Relaxed structures: GeSi2O6

In GeSi2O6, every Ge atom was replaced by C, Ti, Sn or Hf. Each began in the structure of GeSi2O6, and the atoms and the lattice relaxed within its symmetry.

CSi2O6 (C222), unstable to distortion according to a learned potential, relaxed in LDA (GPAW):
{"group": "C222", "cell": {"a": 4.868, "b": 8.093, "c": 5.242}, "sites": [["C", "2b", 0, 0.5, 0], ["O", "4h", 0, 0.1892, 0.5], ["O", "8l", 0.1719, 0.4078, 0.1489], ["Si", "4k", 0.25, 0.25, 0.3218]]}

TiSi2O6 (C222), relaxed in LDA (GPAW):
{"group": "C222", "cell": {"a": 5.134, "b": 9.371, "c": 5.803}, "sites": [["O", "4h", 0, 0.216, 0.5], ["O", "8l", 0.1975, 0.3885, 0.1786], ["Si", "4k", 0.25, 0.25, 0.3402], ["Ti", "2b", 0, 0.5, 0]]}

HfSi2O6 (C222), unstable to distortion according to a learned potential, relaxed in LDA (GPAW):
{"group": "C222", "cell": {"a": 5.171, "b": 9.783, "c": 5.966}, "sites": [["Hf", "2b", 0, 0.5, 0], ["O", "4h", 0, 0.2229, 0.5], ["O", "8l", 0.2069, 0.3837, 0.1871], ["Si", "4k", 0.25, 0.25, 0.3433]]}

TiSi2O6 (C222), held on the lattice of GeSi2O6, relaxed in LDA (GPAW):
{"group": "C222", "cell": {"a": 5.13, "b": 9.002, "c": 5.663}, "sites": [["O", "4h", 0, 0.2169, 0.5], ["O", "8l", 0.2124, 0.3942, 0.178], ["Si", "4k", 0.25, 0.25, 0.3409], ["Ti", "2b", 0, 0.5, 0]]}
